Relaxed structures: TiZn

One point defect at a time was put into TiZn: Zn vacancy; Ti-on-Zn antisite; Ti vacancy. The perfect cell has 32 atoms. Its lattice was held, and the atoms relaxed.

A neutral Zn vacancy in TiZn (Pm-3m), 32-atom cell, spin-polarized, relaxed in PBEsol (GPAW):
{"group": "Fm-3m", "cell": {"a": 12.396}, "sites": [["Ti", "32f", 0.1188, 0.1188, 0.3812], ["Ti", "32f", 0.1265, 0.1265, 0.1265], ["Zn", "4a", 0, 0, 0], ["Zn", "8c", 0.25, 0.25, 0.25], ["Zn", "24d", 0, 0.25, 0.25], ["Zn", "24e", 0, 0, 0.2464]]}

A neutral Ti-on-Zn antisite in TiZn (Pm-3m), 32-atom cell, spin-polarized, relaxed in PBEsol (GPAW):
{"group": "Fm-3m", "cell": {"a": 12.396}, "sites": [["Ti", "4b", 0, 0, 0.5], ["Ti", "32f", 0.1243, 0.1243, 0.1243], ["Ti", "32f", 0.1255, 0.1255, 0.3745], ["Zn", "4a", 0, 0, 0], ["Zn", "8c", 0.25, 0.25, 0.25], ["Zn", "24d", 0, 0.25, 0.25], ["Zn", "24e", 0, 0, 0.2539]]}

A neutral Ti vacancy in TiZn (Pm-3m), 32-atom cell, relaxed in PBEsol (GPAW):
{"group": "Fm-3m", "cell": {"a": 12.396}, "sites": [["Ti", "4b", 0, 0, 0.5], ["Ti", "8c", 0.25, 0.25, 0.25], ["Ti", "24d", 0, 0.25, 0.25], ["Ti", "24e", 0, 0, 0.2533], ["Zn", "32f", 0.117, 0.117, 0.117], ["Zn", "32f", 0.1259, 0.1259, 0.3741]]}
